Crystal record: Ca2FeI6 (Fm-3m)

This crystal was built from Sr2FeI6 (Fm-3m; itself made from Mg2FeH6 by substitution) by replacing Sr by Ca.

We optimised the atoms and lattice with plane-wave LDA in GPAW, keeping the symmetry. We then ran PBE (VASP) on the result. For comparison we relaxed it with the machine-learned potential SevenNet-l3i5.

Computing times, on virtual CPUs of a shared server
Method | k-points | One run
LDA (GPAW) | 5×5×5 | 1.7 min on 2 CPUs
PBE (VASP) | 5×5×5 | not given
SevenNet-l3i5 | n/a | under 1 s on 1 CPU
One run is the wall time to compute the 9-atom cell from scratch, at fixed geometry with those k-points, plus any analysis of its bands, orbitals and charges, which differs between methods.

A machine-learned potential finds that this structure, once disturbed, distorts and gains at least 299 meV per atom. The density of states is a broadened average over interpolated bands, and can be 20% or more from the value at the Fermi level itself. The orbitals' densities at the program's own Fermi level add up to more than the LDA density of states. Two such values in three are over 10% too low, and some by half. The properties listed below are for a state with no moment on Fe. Spin-orbit coupling is left out of the properties listed below, though the crystal holds I. The formation energy's elemental references include the I2 molecule.

Property | Method and value
Band gap (eV) | LDA gives 0.00, PBE gives 0.19
Formation energy (eV/atom) | LDA gives −1.115, SevenNet-l3i5 gives −0.812
Volume per atom (Å³) | LDA gives 30.74, SevenNet-l3i5 gives 34.04
Density of states at E_F (states/eV per atom) | LDA gives 0.15

It has no band gap in LDA, and the states at the Fermi level are mainly Fe d.

At 0 K, SevenNet-l3i5 finds it unstable, with imaginary vibration at the zone centre (down to 123i cm⁻¹).

The crystal is cubic (Fm-3m). Its primitive cell in extended XYZ format, in Å:
9
Lattice="0 5.1715 5.1715 5.1715 0 5.1715 5.1715 5.1715 0" pbc="T T T"
Fe 0 0 0
Ca 2.586 2.586 2.586
Ca 7.757 7.757 7.757
I 5.171 7.821 5.171
I 5.171 5.171 2.522
I 5.171 5.171 7.821
I 5.171 2.522 5.171
I 7.821 5.171 5.171
I 2.522 5.171 5.171